Monoclinic Ta2Nb2AsP3 from first principles

This crystal was modelled from Nb4AsP3 (Cm; itself made from NbP by substitution) by making a 2 + 2 superlattice of Nb and Ta (100) planes ({001} on the underlying tetragonal axes).

We optimised the atoms and lattice with plane-wave PBE in VASP, keeping the symmetry. For comparison we relaxed it with the machine-learned potential MACE-MPA-0.

Computing times, on virtual CPUs of a shared server
Method | k-points | One run
PBE (VASP) | 9×5×3 | 3.9 min on 4 CPUs
MACE-MPA-0 | n/a | under 1 s on 1 CPU
One run is the wall time to compute the 16-atom cell from scratch, at fixed geometry with those k-points, plus any analysis of its bands, orbitals and charges, which differs between methods.

The density of states is a broadened average over interpolated bands, and can be 20% or more from the value at the Fermi level itself. The formation energy's elemental references include orthorhombic P.

The crystal is monoclinic (Pm). Its primitive cell in fractional coordinates:
a, b, c = 3.359, 6.775, 11.984 Å; α, β, γ = 73.59°, 90°, 90°
P 0 0.0423 0.9154
P 0.5 0.0424 0.4153
P 0.5 0.1656 0.6667
P 0 0.1657 0.1667
P 0.5 0.6669 0.6682
P 0 0.6668 0.1683
As 0 0.5406 0.9189
As 0.5 0.5403 0.4194
Ta 0 0.2388 0.5019
Ta 0.5 0.3725 0.2477
Ta 0 0.7589 0.5029
Ta 0.5 0.8792 0.2488
Nb 0.5 0.24 0.0014
Nb 0 0.373 0.7469
Nb 0.5 0.758 0.0025
Nb 0 0.8793 0.748

At 0 K, MACE-MPA-0 finds no imaginary vibration in a supercell of 32 atoms.

Property | PBE | MACE-MPA-0
Formation energy (eV/atom) | −0.892 | −0.836
Volume per atom (Å³) | 16.35 | 15.98
Bulk modulus (GPa) | n/a | 210
Density of states within 0.4 eV of E_F (states/eV per atom) | 0.24 | n/a

It has no band gap in PBE, and the states at the Fermi level are mainly Nb d and Ta d.